Relaxed structures: Ag2CdSiSe2Te2

Biaxial strain was applied to Ag2CdSiSe2Te2 in the (001) plane. Positive strain is tensile. Indices refer to the conventional cell of the ordered crystal (Fmm2). The atoms and the rest of the lattice relaxed, so that the only stress is the imposed one.

Ag2CdSiSe2Te2 (Fmm2), relaxed in HSE06 (VASP):
{"group": "Fmm2", "cell": {"a": 8.481, "b": 8.747, "c": 12.391}, "sites": [["Ag", "8b", 0.25, 0.25, 0.4998], ["Cd", "4a", 0, 0, 0.7658], ["Se", "8d", 0.2194, 0, 0.3795], ["Si", "4a", 0, 0, 0.2703], ["Te", "8c", 0, 0.2258, 0.1449]]}

Ag2CdSiSe2Te2 (Fmm2), -1% biaxial strain in the (001) plane, relaxed in HSE06 (VASP):
{"group": "Fmm2", "cell": {"a": 8.394, "b": 8.66, "c": 12.556}, "sites": [["Ag", "8b", 0.25, 0.25, 0], ["Cd", "4a", 0, 0, 0.234], ["Se", "8d", 0.22, 0, 0.6209], ["Si", "4a", 0, 0, 0.7299], ["Te", "8c", 0, 0.2261, 0.8549]]}

Ag2CdSiSe2Te2 (Fmm2), -1% biaxial strain in the (001) plane, relaxed in PBEsol (VASP):
{"group": "Fmm2", "cell": {"a": 8.361, "b": 8.6, "c": 12.259}, "sites": [["Ag", "8b", 0.25, 0.25, 0.4994], ["Cd", "4a", 0, 0, 0.7675], ["Se", "8d", 0.2226, 0, 0.3827], ["Si", "4a", 0, 0, 0.2698], ["Te", "8c", 0, 0.2288, 0.1415]]}

Ag2CdSiSe2Te2 (Fmm2), -1% biaxial strain in the (001) plane, relaxed in r2SCAN (VASP):
{"group": "Fmm2", "cell": {"a": 8.417, "b": 8.662, "c": 12.456}, "sites": [["Ag", "8b", 0.25, 0.25, 0.4998], ["Cd", "4a", 0, 0, 0.7671], ["Se", "8d", 0.2202, 0, 0.3803], ["Si", "4a", 0, 0, 0.2699], ["Te", "8c", 0, 0.2271, 0.1437]]}

Ag2CdSiSe2Te2 (Fmm2), +1% biaxial strain in the (001) plane, relaxed in HSE06 (VASP):
{"group": "Fmm2", "cell": {"a": 8.564, "b": 8.835, "c": 12.228}, "sites": [["Ag", "8b", 0.25, 0.25, 0.4997], ["Cd", "4a", 0, 0, 0.7654], ["Se", "8d", 0.2189, 0, 0.38], ["Si", "4a", 0, 0, 0.2707], ["Te", "8c", 0, 0.2254, 0.1446]]}

Ag2CdSiSe2Te2 (Fmm2), +1% biaxial strain in the (001) plane, relaxed in PBEsol (VASP):
{"group": "Fmm2", "cell": {"a": 8.53, "b": 8.774, "c": 11.91}, "sites": [["Ag", "8b", 0.25, 0.25, 0.001], ["Cd", "4a", 0, 0, 0.2329], ["Se", "8d", 0.2217, 0, 0.6164], ["Si", "4a", 0, 0, 0.7296], ["Te", "8c", 0, 0.2282, 0.8591]]}

Ag2CdSiSe2Te2 (Fmm2), +1% biaxial strain in the (001) plane, relaxed in r2SCAN (VASP):
{"group": "Fmm2", "cell": {"a": 8.587, "b": 8.837, "c": 12.113}, "sites": [["Ag", "8b", 0.25, 0.25, 0.0006], ["Cd", "4a", 0, 0, 0.2335], ["Se", "8d", 0.2192, 0, 0.6188], ["Si", "4a", 0, 0, 0.7293], ["Te", "8c", 0, 0.2263, 0.8569]]}

Ag2CdSiSe2Te2 (Fmm2), +2% biaxial strain in the (001) plane, relaxed in HSE06 (VASP):
{"group": "Fmm2", "cell": {"a": 8.649, "b": 8.922, "c": 12.065}, "sites": [["Ag", "8b", 0.25, 0.25, 0.4996], ["Cd", "4a", 0, 0, 0.765], ["Se", "8d", 0.2183, 0, 0.3804], ["Si", "4a", 0, 0, 0.2711], ["Te", "8c", 0, 0.225, 0.1443]]}

Ag2CdSiSe2Te2 (Fmm2), +2% biaxial strain in the (001) plane, relaxed in PBEsol (VASP):
{"group": "Fmm2", "cell": {"a": 8.615, "b": 8.861, "c": 11.733}, "sites": [["Ag", "8b", 0.25, 0.25, 0.0012], ["Cd", "4a", 0, 0, 0.2331], ["Se", "8d", 0.2212, 0, 0.6159], ["Si", "4a", 0, 0, 0.7293], ["Te", "8c", 0, 0.2279, 0.8595]]}

Ag2CdSiSe2Te2 (Fmm2), +2% biaxial strain in the (001) plane, relaxed in r2SCAN (VASP):
{"group": "Fmm2", "cell": {"a": 8.672, "b": 8.925, "c": 11.939}, "sites": [["Ag", "8b", 0.25, 0.25, 0.0008], ["Cd", "4a", 0, 0, 0.2338], ["Se", "8d", 0.2187, 0, 0.6183], ["Si", "4a", 0, 0, 0.729], ["Te", "8c", 0, 0.226, 0.8572]]}

Ag2CdSiSe2Te2 (Fmm2), +2% biaxial strain in the (001) plane, other dimensions held, relaxed in HSE06 (VASP):
{"group": "Fmm2", "cell": {"a": 8.649, "b": 8.922, "c": 12.393}, "sites": [["Ag", "8b", 0.25, 0.25, 0.0003], ["Cd", "4a", 0, 0, 0.7642], ["Se", "8d", 0.218, 0, 0.3791], ["Si", "4a", 0, 0, 0.2711], ["Te", "8c", 0, 0.2244, 0.1453]]}

Ag2CdSiSe2Te2 (Fmm2), +2% biaxial strain in the (001) plane, other dimensions held, relaxed in PBEsol (VASP):
{"group": "Fmm2", "cell": {"a": 8.615, "b": 8.861, "c": 12.086}, "sites": [["Ag", "8b", 0.25, 0.25, 0.0004], ["Cd", "4a", 0, 0, 0.2342], ["Se", "8d", 0.2209, 0, 0.6169], ["Si", "4a", 0, 0, 0.7292], ["Te", "8c", 0, 0.2272, 0.8588]]}

Ag2CdSiSe2Te2 (Fmm2), +2% biaxial strain in the (001) plane, other dimensions held, relaxed in r2SCAN (VASP):
{"group": "Fmm2", "cell": {"a": 8.672, "b": 8.925, "c": 12.286}, "sites": [["Ag", "8b", 0.25, 0.25, 0.5], ["Cd", "4a", 0, 0, 0.2349], ["Se", "8d", 0.2184, 0, 0.6195], ["Si", "4a", 0, 0, 0.7288], ["Te", "8c", 0, 0.2253, 0.8563]]}
